Relaxed structures: U2Fe3Ge

In U2Fe3Ge, every Ge atom was replaced by Si or Sn. Each began in the structure of U2Fe3Ge, and the atoms and the lattice relaxed within its symmetry.

U2Fe3Ge (P63/mmc), unstable to distortion according to a learned potential, relaxed in PBEsol:
{"group": "P6_3/mmc", "cell": {"a": 5.121, "c": 7.404}, "sites": [["Fe", "6h", 0.1708, 0.3415, 0.75], ["Ge", "2a", 0, 0, 0], ["U", "4f", "1/3", "2/3", 0.0685]]}

U2Fe3Si (P63/mmc), unstable to distortion according to a learned potential, relaxed in PBEsol:
{"group": "P6_3/mmc", "cell": {"a": 5.074, "c": 7.32}, "sites": [["Fe", "6h", 0.1679, 0.3358, 0.75], ["Si", "2a", 0, 0, 0], ["U", "4f", "1/3", "2/3", 0.0656]]}
